Relaxed structures: Pb4SSe3

One point defect at a time was put into Pb4SSe3: S vacancy; Se vacancy (site 3 of 3). The perfect cell has 32 atoms. Its lattice was held, and the atoms relaxed.

Pb4SSe3 (P21/m), relaxed in r2SCAN+rVV10+SOC (our DFT code):
{"group": "P2_1/m", "cell": {"a": 8.581, "b": 4.291, "c": 12.179, "beta": 90.01}, "sites": [["Pb", "2e", 0.1256, 0.75, 0.6257], ["Pb", "2e", 0.1325, 0.75, 0.124], ["Pb", "2e", 0.3757, 0.25, 0.3705], ["Pb", "2e", 0.3814, 0.25, 0.8789], ["S", "2e", 0.3757, 0.25, 0.1238], ["Se", "2e", 0.1253, 0.75, 0.8756], ["Se", "2e", 0.1254, 0.75, 0.3745], ["Se", "2e", 0.3754, 0.25, 0.6253]]}

Pb4SSe3 (P21/m), relaxed in LDA (CP2K):
{"group": "P2_1/m", "cell": {"a": 8.402, "b": 4.201, "c": 11.936, "beta": 90.01}, "sites": [["Pb", "2e", 0.1256, 0.75, 0.3743], ["Pb", "2e", 0.1324, 0.75, 0.8759], ["Pb", "2e", 0.3755, 0.25, 0.6293], ["Pb", "2e", 0.3815, 0.25, 0.1213], ["S", "2e", 0.3756, 0.25, 0.8761], ["Se", "2e", 0.1252, 0.75, 0.1244], ["Se", "2e", 0.1253, 0.75, 0.6254], ["Se", "2e", 0.3754, 0.25, 0.3748]]}

A neutral S vacancy in Pb4SSe3 (P21/m), 32-atom cell, relaxed in HSE06 (our DFT code):
31
Lattice="0 -8.6481 0 8.6508 0 0.0004 0.0005 4.3241 12.2725" pbc="T T T"
Se 7.651 -7.567 1.547
Pb 5.347 -5.263 1.533
Se 7.432 -3.243 1.517
Pb 5.347 -1.223 1.533
Pb 1.195 -5.654 1.6
S 3.363 -3.243 1.635
Pb 1.195 -0.832 1.6
Pb 3.092 1.081 4.257
Se 5.408 -5.399 4.55
Pb 3.223 -3.243 4.499
Se 5.408 -1.087 4.55
Se 1.103 -5.427 4.578
Pb 7.48 -3.243 4.588
Se 1.103 -1.059 4.578
Pb 7.495 1.081 4.599
Pb 1.079 -5.418 7.719
Se 7.597 -3.243 7.691
Pb 1.079 -1.068 7.719
Se 7.606 1.081 7.679
Pb 5.391 -5.425 7.772
Se 3.291 -3.243 7.789
Pb 5.391 -1.062 7.772
Se 3.273 1.081 7.767
Pb 3.207 -3.243 10.719
Pb 7.459 -3.243 10.721
Se 1.145 -1.122 10.747
S 5.48 -1.039 10.689
Pb 3.259 1.081 10.726
Pb 7.447 1.081 10.739
S 5.48 3.201 10.689
Se 1.145 3.284 10.747

A neutral S vacancy in Pb4SSe3 (P21/m), 32-atom cell, relaxed in PBEsol (our DFT code):
31
Lattice="0 -8.5507 0 8.5523 0 -0.0003 -0.0004 4.2753 12.1403" pbc="T T T"
Se 7.478 -7.482 1.518
Pb 1.158 -5.35 1.517
Pb 5.263 -5.348 1.469
S 3.211 -3.206 1.527
Se 7.477 -3.206 1.515
Pb 1.158 -1.063 1.517
Pb 5.263 -1.065 1.469
Pb 3.202 1.069 4.351
Se 5.329 -5.351 4.541
Pb 3.21 -3.206 4.513
Se 5.329 -1.062 4.541
Pb 7.474 1.069 4.538
Se 1.074 -5.346 4.55
Pb 7.471 -3.206 4.555
Se 1.074 -1.067 4.55
Se 3.211 1.069 7.548
Pb 1.076 -5.349 7.601
Pb 5.339 -5.347 7.64
Se 7.481 -3.206 7.603
Pb 1.076 -1.064 7.601
Pb 5.339 -1.066 7.64
Se 7.481 1.069 7.597
Se 3.213 -3.206 7.672
Pb 7.421 -3.206 10.636
Se 1.082 -1.072 10.643
S 5.341 -1.069 10.637
Pb 3.265 1.069 10.623
Pb 7.421 1.069 10.625
Se 1.082 3.21 10.643
S 5.341 3.207 10.637
Pb 3.275 -3.206 10.722

A neutral S vacancy in Pb4SSe3 (P21/m), 32-atom cell, relaxed in r2SCAN (our DFT code):
31
Lattice="0 -8.6569 0 8.66 0 0.0006 0.0008 4.3285 12.2845" pbc="T T T"
Se 7.647 -7.575 1.547
Pb 5.348 -5.285 1.517
Se 7.435 -3.246 1.52
Pb 5.348 -1.208 1.517
Pb 1.202 -5.644 1.587
S 3.347 -3.246 1.633
Pb 1.202 -0.849 1.587
Pb 3.108 1.082 4.254
Pb 3.224 -3.246 4.508
Se 1.106 -5.43 4.592
Se 5.412 -5.407 4.571
Pb 7.497 -3.246 4.595
Se 1.106 -1.063 4.592
Se 5.412 -1.085 4.571
Pb 7.503 1.082 4.605
Pb 1.084 -5.422 7.715
Se 7.606 -3.246 7.697
Pb 1.084 -1.07 7.715
Se 7.613 1.082 7.688
Pb 5.398 -5.43 7.76
Se 3.295 -3.246 7.809
Pb 5.398 -1.063 7.76
Se 3.277 1.082 7.764
Pb 3.226 -3.246 10.744
Pb 7.465 -3.246 10.736
S 5.48 -1.046 10.718
Pb 3.262 1.082 10.735
S 5.48 3.21 10.718
Se 1.143 -1.116 10.766
Pb 7.468 1.082 10.754
Se 1.143 3.28 10.766

A neutral S vacancy in Pb4SSe3 (P21/m), 32-atom cell, relaxed in r2SCAN+rVV10+SOC (our DFT code):
31
Lattice="0 -8.5815 0 8.5812 0 -0.0005 -0.0008 4.2908 12.1791" pbc="T T T"
Se 7.552 -7.509 1.546
Pb 5.3 -5.252 1.461
Se 7.386 -3.218 1.52
Pb 5.3 -1.184 1.461
Pb 1.197 -5.576 1.555
S 3.286 -3.218 1.61
Pb 1.197 -0.86 1.555
Pb 3.088 1.073 4.165
Pb 3.187 -3.218 4.463
Se 1.102 -5.379 4.579
Se 5.363 -5.365 4.574
Pb 7.423 -3.218 4.561
Se 1.102 -1.057 4.579
Se 5.363 -1.071 4.574
Pb 7.433 1.073 4.552
Pb 1.069 -5.374 7.634
Se 7.537 -3.218 7.645
Pb 1.069 -1.063 7.634
Se 7.546 1.073 7.639
Pb 5.342 -5.381 7.654
Pb 5.342 -1.055 7.654
Se 3.248 1.073 7.656
Se 3.268 -3.218 7.774
Pb 7.393 -3.218 10.642
Pb 3.23 1.073 10.621
Pb 7.412 1.073 10.646
Pb 3.213 -3.218 10.686
Se 1.129 -1.101 10.691
S 5.429 -1.036 10.666
Se 1.129 3.247 10.691
S 5.429 3.181 10.666

A neutral S vacancy in Pb4SSe3 (P21/m), 32-atom cell, relaxed in LDA (CP2K):
31
Lattice="0 -8.4023 0 8.4023 0 0.0009 0.0013 4.2012 11.9365" pbc="T T T"
Pb 5.168 -5.249 1.442
Pb 5.168 -1.053 1.442
Se 7.353 -7.352 1.51
Pb 1.139 -5.274 1.496
S 3.158 -3.151 1.545
Se 7.336 -3.151 1.493
Pb 1.139 -1.027 1.496
Pb 3.132 1.05 4.133
Pb 3.149 -3.151 4.415
Se 1.063 -5.261 4.488
Se 5.234 -5.262 4.479
Pb 7.331 -3.151 4.468
Se 1.063 -1.041 4.488
Se 5.234 -1.04 4.479
Pb 7.337 1.05 4.455
Pb 1.059 -5.26 7.474
Pb 5.245 -5.258 7.502
Se 7.359 -3.151 7.489
Pb 1.059 -1.042 7.474
Pb 5.245 -1.044 7.502
Se 3.162 1.05 7.468
Se 7.359 1.05 7.486
Se 3.166 -3.151 7.579
Pb 7.287 -3.151 10.446
Pb 3.203 1.05 10.416
Pb 7.286 1.05 10.44
Pb 3.208 -3.151 10.527
Se 1.068 -1.056 10.477
S 5.261 -1.048 10.468
S 5.261 3.148 10.468
Se 1.068 3.156 10.477

A neutral Se vacancy (site 3 of 3) in Pb4SSe3 (P21/m), 32-atom cell, relaxed in HSE06 (our DFT code):
31
Lattice="0 -8.6481 0 8.6508 0 0.0004 0.0005 4.3241 12.2725" pbc="T T T"
Pb 5.368 -5.266 1.485
S 3.51 -3.243 1.53
Pb 5.368 -1.22 1.485
S 3.159 -7.567 1.581
Pb 1.03 -5.757 1.6
Se 7.516 -3.243 1.586
Pb 1.03 -0.729 1.6
Pb 7.739 1.081 4.289
Pb 3.341 -3.243 4.5
Pb 7.594 -3.243 4.544
Se 1.059 -5.436 4.591
Se 5.395 -5.388 4.585
Se 5.395 -1.098 4.585
Se 1.059 -1.05 4.591
Pb 3.327 1.081 4.56
Pb 1.086 -5.417 7.714
Pb 5.409 -5.425 7.733
Se 3.216 -3.243 7.711
Pb 1.086 -1.069 7.714
Pb 5.409 -1.061 7.733
Se 3.202 1.081 7.703
Se 7.534 1.081 7.704
Se 7.512 -3.243 7.813
Pb 3.341 -3.243 10.728
Pb 7.609 -3.243 10.731
S 5.319 -1.019 10.728
Pb 7.541 1.081 10.69
S 5.319 3.181 10.728
Se 1.014 -1.134 10.757
Pb 3.351 1.081 10.785
Se 1.014 3.296 10.757

A neutral Se vacancy (site 3 of 3) in Pb4SSe3 (P21/m), 32-atom cell, relaxed in PBEsol (our DFT code):
31
Lattice="0 -8.5507 0 8.5523 0 -0.0003 -0.0004 4.2753 12.1403" pbc="T T T"
S 3.191 -7.482 1.523
Pb 1.037 -5.548 1.527
Pb 5.282 -5.269 1.469
S 3.319 -3.207 1.506
Se 7.482 -3.206 1.531
Pb 5.282 -1.144 1.469
Pb 1.037 -0.865 1.527
Pb 7.544 1.069 4.312
Se 1.069 -5.354 4.548
Se 5.357 -5.345 4.542
Pb 3.239 -3.206 4.475
Se 1.069 -1.059 4.548
Se 5.357 -1.068 4.542
Pb 3.246 1.069 4.509
Pb 7.495 -3.206 4.553
Se 7.471 1.069 7.523
Pb 5.345 -5.352 7.64
Pb 1.069 -5.349 7.604
Se 3.202 -3.206 7.602
Pb 1.069 -1.064 7.604
Pb 5.345 -1.061 7.64
Se 3.196 1.069 7.604
Se 7.462 -3.206 7.716
Pb 3.289 -3.206 10.647
S 5.32 -1.048 10.637
Pb 7.43 1.069 10.586
S 5.32 3.186 10.637
Pb 7.459 -3.206 10.729
Se 1.045 -1.089 10.652
Pb 3.273 1.069 10.679
Se 1.045 3.227 10.652

A neutral Se vacancy (site 3 of 3) in Pb4SSe3 (P21/m), 32-atom cell, relaxed in r2SCAN (our DFT code):
31
Lattice="0 -8.6569 0 8.66 0 0.0006 0.0008 4.3285 12.2845" pbc="T T T"
Pb 5.378 -5.284 1.476
S 3.514 -3.246 1.529
Pb 5.378 -1.209 1.476
S 3.172 -7.575 1.574
Pb 1.028 -5.756 1.589
Se 7.532 -3.246 1.585
Pb 1.028 -0.737 1.589
Pb 7.735 1.082 4.294
Pb 3.337 -3.246 4.505
Se 1.059 -5.437 4.603
Se 5.401 -5.398 4.601
Pb 7.607 -3.246 4.554
Se 1.059 -1.055 4.603
Se 5.401 -1.095 4.601
Pb 3.332 1.082 4.567
Pb 1.088 -5.421 7.711
Pb 5.416 -5.43 7.728
Se 3.218 -3.246 7.713
Pb 1.088 -1.072 7.711
Pb 5.416 -1.063 7.728
Se 3.206 1.082 7.709
Se 7.542 1.082 7.698
Se 7.52 -3.246 7.83
Pb 3.352 -3.246 10.744
Pb 7.554 1.082 10.701
Pb 7.608 -3.246 10.76
Se 1.014 -1.129 10.775
S 5.325 -1.027 10.752
Pb 3.344 1.082 10.802
S 5.325 3.191 10.752
Se 1.014 3.293 10.775

A neutral Se vacancy (site 3 of 3) in Pb4SSe3 (P21/m), 32-atom cell, relaxed in r2SCAN+rVV10+SOC (our DFT code):
31
Lattice="0 -8.5815 0 8.5812 0 -0.0005 -0.0008 4.2908 12.1791" pbc="T T T"
Pb 5.332 -5.25 1.437
Pb 5.332 -1.187 1.437
S 3.463 -3.218 1.524
S 3.187 -7.509 1.573
Pb 1.027 -5.688 1.562
Se 7.498 -3.218 1.581
Pb 1.027 -0.748 1.562
Pb 7.664 1.073 4.166
Pb 3.313 -3.218 4.467
Pb 7.552 -3.218 4.512
Pb 3.311 1.073 4.509
Se 1.043 -5.392 4.584
Se 5.352 -5.353 4.586
Se 5.352 -1.083 4.586
Se 1.043 -1.044 4.584
Pb 1.076 -5.374 7.637
Pb 5.368 -5.381 7.639
Pb 1.076 -1.062 7.637
Pb 5.368 -1.055 7.639
Se 7.467 1.073 7.613
Se 3.181 -3.218 7.657
Se 3.165 1.073 7.661
Se 7.438 -3.218 7.808
Pb 3.32 -3.218 10.644
Pb 7.484 1.073 10.589
Pb 7.509 -3.218 10.705
Se 1 -1.114 10.698
S 5.27 -1.019 10.68
Pb 3.291 1.073 10.689
S 5.27 3.164 10.68
Se 1 3.259 10.698

A neutral Se vacancy (site 3 of 3) in Pb4SSe3 (P21/m), 32-atom cell, relaxed in LDA (CP2K):
31
Lattice="0 -8.4023 0 8.4023 0 0.0009 0.0013 4.2012 11.9365" pbc="T T T"
Pb 5.201 -5.184 1.436
Pb 5.201 -1.118 1.436
S 3.141 -7.352 1.519
Pb 1.026 -5.444 1.508
S 3.258 -3.151 1.489
Se 7.356 -3.151 1.527
Pb 1.026 -0.858 1.508
Pb 7.433 1.05 4.14
Pb 3.201 -3.151 4.39
Pb 3.197 1.05 4.424
Se 1.043 -5.266 4.486
Se 5.262 -5.254 4.476
Pb 7.371 -3.151 4.462
Se 1.043 -1.036 4.486
Se 5.262 -1.048 4.476
Se 7.334 1.05 7.422
Pb 1.05 -5.258 7.479
Pb 5.254 -5.261 7.5
Se 3.138 -3.151 7.491
Pb 1.05 -1.044 7.479
Pb 5.254 -1.041 7.5
Se 3.131 1.05 7.491
Se 7.321 -3.151 7.615
Pb 7.307 1.05 10.385
Pb 3.231 -3.151 10.454
Pb 7.325 -3.151 10.548
Se 1.02 -1.071 10.485
S 5.216 -1.027 10.466
Pb 3.216 1.05 10.484
S 5.216 3.127 10.466
Se 1.02 3.171 10.485
